Monoclinic Sr4Ni3AuIn4 from first principles

This crystal was derived from SrPdIn (Pnma) by replacing 75% of the Pd by Ni in an ordered pattern, then replacing Pd by Au.

VASP relaxed the cell in r2SCAN, with PBE PAW potentials (Ni, Sr_sv, In_d, Au), a 450 eV cutoff, Gaussian smearing of 0.1 eV. A copy was also relaxed with PBEsol (VASP) and the machine-learned potential MACE-MPA-0.

Computing times, on virtual CPUs of a shared Intel Xeon server
Method | k-points | One run
r2SCAN (VASP) | 4×7×4 | not given
r2SCAN (GPAW) | 4×7×4 | 10 min on 8 CPUs
PBEsol (VASP) | 4×7×4 | not given
MACE-MPA-0 | n/a | under 1 s on 1 CPU
One run is the wall time to compute the 12-atom cell from scratch, at fixed geometry with those k-points, plus any analysis of its bands, orbitals and charges, which differs between methods.

The properties listed below are for a state with no moment on Ni. The density of states is a broadened average over interpolated bands, and can be 20% or more from the value at the Fermi level itself. The k-mesh alone can make changes of about 3% in the density of states, so its trend here is hardly resolved.

The crystal is monoclinic (Pm). Its primitive cell in POSCAR format:
Sr4Ni3AuIn4
1.0
-0.0939 7.5481 0
0 0 -4.5374
-8.45 0.0594 0
Sr Au Ni In
4 1 3 4
Direct
0.5271 0.25 0.6793
0.4665 0.75 0.3171
0.9713 0.75 0.1775
0.0377 0.25 0.8262
0.7758 0.25 0.376
0.2098 0.75 0.6182
0.7105 0.75 0.88
0.2871 0.25 0.1195
0.6406 0.25 0.0485
0.3541 0.75 0.9377
0.8612 0.75 0.5803
0.1583 0.25 0.4398

Formation energy (eV/atom): r2SCAN gives −0.387, PBEsol gives −0.354, MACE-MPA-0 gives −0.352
Volume per atom (Å³): r2SCAN gives 24.11, PBEsol gives 23.27, MACE-MPA-0 gives 24.76
Bulk modulus (GPa): MACE-MPA-0 gives 43
Density of states within 0.4 eV of E_F (states/eV per atom): r2SCAN gives 0.59, PBEsol gives 0.60

It has no band gap in r2SCAN.

At 0 K, MACE-MPA-0 finds no imaginary vibration in a supercell of 24 atoms.